Relaxed structures: Hf8NiGe3

Shear strain was applied to Hf8NiGe3 between [100] and [001]. The strain is the decrease of the right angle between them, in hundredths of a radian. Only the atoms relaxed in the strained cells.

Hf8NiGe3 (P422), +1.5% shear strain between [100] and [001], relaxed in r2SCAN (VASP):
{"group": "P2", "cell": {"a": 5.241, "b": 6.563, "c": 6.563, "beta": 90.86}, "sites": [["Ge", "1b", 0, 0.4994, 0.5], ["Ge", "1c", 0.5, 0.9994, 0], ["Ge", "1d", 0.5, 0.5001, 0.5], ["Hf", "2e", 0.2468, 0.66, 0.1521], ["Hf", "2e", 0.2486, 0.8471, 0.6587], ["Hf", "2e", 0.2493, 0.1522, 0.3395], ["Hf", "2e", 0.2511, 0.3408, 0.847], ["Ni", "1a", 0, 0.001, 0]]}

Hf8NiGe3 (P422), +1.5% shear strain between [100] and [001], relaxed in PBEsol (VASP):
{"group": "P2", "cell": {"a": 5.224, "b": 6.507, "c": 6.508, "beta": 90.86}, "sites": [["Ge", "1b", 0, 0.4992, 0.5], ["Ge", "1c", 0.5, 0.9994, 0], ["Ge", "1d", 0.5, 0.5001, 0.5], ["Hf", "2e", 0.2459, 0.6604, 0.1525], ["Hf", "2e", 0.2476, 0.8469, 0.6591], ["Hf", "2e", 0.2486, 0.1523, 0.3392], ["Hf", "2e", 0.2503, 0.3405, 0.8471], ["Ni", "1a", 0, 0.001, 0]]}

Hf8NiGe3 (P422), +3% shear strain between [100] and [001], relaxed in r2SCAN (VASP):
{"group": "P2", "cell": {"a": 5.241, "b": 6.563, "c": 6.564, "beta": 91.72}, "sites": [["Ge", "1b", 0, 0.4988, 0.5], ["Ge", "1c", 0.5, 0.9989, 0], ["Ge", "1d", 0.5, 0.5002, 0.5], ["Hf", "2e", 0.2449, 0.6603, 0.1519], ["Hf", "2e", 0.2483, 0.8467, 0.658], ["Hf", "2e", 0.2497, 0.152, 0.3386], ["Hf", "2e", 0.2531, 0.3412, 0.8465], ["Ni", "1a", 0, 0.0018, 0]]}

Hf8NiGe3 (P422), +3% shear strain between [100] and [001], relaxed in PBEsol (VASP):
{"group": "P2", "cell": {"a": 5.225, "b": 6.507, "c": 6.508, "beta": 91.72}, "sites": [["Ge", "1b", 0, 0.4985, 0.5], ["Ge", "1c", 0.5, 0.9988, 0], ["Ge", "1d", 0.5, 0.5002, 0.5], ["Hf", "2e", 0.2439, 0.6608, 0.1524], ["Hf", "2e", 0.2473, 0.8464, 0.6584], ["Hf", "2e", 0.2491, 0.1521, 0.3383], ["Hf", "2e", 0.2525, 0.341, 0.8467], ["Ni", "1a", 0, 0.0018, 0]]}

Hf8NiGe3 (P422), +4.5% shear strain between [100] and [001], relaxed in r2SCAN (VASP):
{"group": "P2", "cell": {"a": 5.242, "b": 6.563, "c": 6.565, "beta": 92.58}, "sites": [["Ge", "1b", 0, 0.4982, 0.5], ["Ge", "1c", 0.5, 0.9985, 0], ["Ge", "1d", 0.5, 0.5003, 0.5], ["Hf", "2e", 0.2432, 0.6606, 0.1517], ["Hf", "2e", 0.2481, 0.8462, 0.6574], ["Hf", "2e", 0.2501, 0.1518, 0.3376], ["Hf", "2e", 0.255, 0.3416, 0.846], ["Ni", "1a", 0, 0.0024, 0]]}

Hf8NiGe3 (P422), +4.5% shear strain between [100] and [001], relaxed in PBEsol (VASP):
{"group": "P2", "cell": {"a": 5.225, "b": 6.507, "c": 6.509, "beta": 92.58}, "sites": [["Ge", "1b", 0, 0.4978, 0.5], ["Ge", "1c", 0.5, 0.9983, 0], ["Ge", "1d", 0.5, 0.5002, 0.5], ["Hf", "2e", 0.2422, 0.6612, 0.1523], ["Hf", "2e", 0.2471, 0.846, 0.6577], ["Hf", "2e", 0.2495, 0.1519, 0.3373], ["Hf", "2e", 0.2545, 0.3415, 0.8464], ["Ni", "1a", 0, 0.0025, 0]]}
